Crystal record: TaCrIrNi (Pmmm)

TaCrIrNi was modelled from VMnIrNi (Pmmm) by replacing V by Ta, then replacing Mn by Cr.

How was it computed?
We optimised the atoms and lattice with plane-wave PBEsol in VASP, keeping the symmetry. We then ran the hybrid HSE06 (our DFT code) and OFR2 (VASP) on the result. For comparison we relaxed it with the machine-learned potential PET-OMat-S.

Computing times, on virtual CPUs of a shared AMD EPYC server
Method | k-points | One run
PBEsol (VASP) | 10×10×11 | not given
OFR2 (VASP) | 10×10×11 | not given
r2SCAN (our DFT code) | 10×10×11 | 82 s on 1 CPU
HSE06 (our DFT code) | 8×8×9 | 2.7 min on 6 CPUs
HSE03 (our DFT code) | 8×8×9 | 2.8 min on 6 CPUs
RPA@PBEsol (VASP) | n/a | not given
PET-OMat-S | n/a | under 1 s on 1 CPU
PBEsol+DMFT (w2dynamics) | 14×14×14 | not given
One run is the wall time to compute the 4-atom cell from scratch, at fixed geometry with those k-points, plus any analysis of its bands, orbitals and charges, which differs between methods. The RPA's time for a cell covers about twenty starts of its program, on the primitive cell and several k-meshes, which count as one run. DMFT's k-points and times are for primitive cells, which can have fewer atoms, and one run covers its bands and all the iterations of its loop.

The Fermi velocity is from interpolated bands, which at times puts it 10 to 20% too low. HSE06 tends to make a metal's bands too wide and its moments too large, so a GGA is often nearer to measurement. OFR2 is an orbital-free form of r2SCAN, made for metals, which takes the density's Laplacian in place of the kinetic energy density. The density of states is a broadened average over interpolated bands, and can be 20% or more from the value at the Fermi level itself. The spins were started parallel, and another order may lie lower.

What does the calculation predict?
Property | Method and value
Formation energy (eV/atom) | PBEsol gives −0.283, PET-OMat-S gives −0.287
Spin moment per atom (μB) | PBEsol gives 0.03, HSE06 gives 0.52, OFR2 gives 0.32
Volume per atom (Å³) | PBEsol gives 13.22, PET-OMat-S gives 13.75
Bulk modulus (GPa) | PET-OMat-S gives 219
Density of states at E_F (states/eV per atom) | PBEsol gives 0.83, HSE06 gives 0.40, OFR2 gives 0.76
Shear modulus (GPa) | PET-OMat-S gives 109
Debye temperature from elasticity (K) | PET-OMat-S gives 379
Highest phonon at Γ (cm⁻¹) | PET-OMat-S gives 254
Mean Fermi velocity (10⁵ m/s) | PBEsol gives 3.7, OFR2 gives 4.1

It has no band gap in PBEsol. It has none in HSE06 or HSE03 either. LDA in our DFT code disagrees on the bulk modulus, giving 296 GPa. Dynamical mean-field theory (PBEsol+DMFT in w2dynamics; U = 4.5 eV and J = 0.7 eV on Cr d; U = 8.5 eV and J = 0.93 eV on Ni d) describes the paramagnet at 600 K. Such results depend on U and J. The paramagnet is a metal whose quasiparticles are damped, so its mass enhancement is rough. It has a mass enhancement of 1.7 and unscreened d moments of up to 0.9 μB.

What is known of its stability?
At 0 K, PBEsol in our DFT code finds no imaginary vibration at the zone centre. The RPA's numerical error is about 5 meV per atom in a crystal with a clear gap and 15 in one without (40 in a magnetic metal), or at times three times that, so it doesn't resolve smaller differences. Its formation energies count from magnetic elements whose own energies can be 0.1 to 0.2 eV per atom off. In RPA@PBEsol (VASP), at the PBEsol geometry and so with some strain energy, this crystal's formation energy from the elements is −0.287 eV/atom.

Where are the atoms?
The crystal is orthorhombic, Pmmm (No. 47), with a = 3.679 Å, b = 3.771 Å, c = 3.812 Å. Its sites are Ta 1a (0, 0, 0); Cr 1f (1/2, 1/2, 0); Ni 1d (1/2, 0, 1/2); Ir 1g (0, 1/2, 1/2).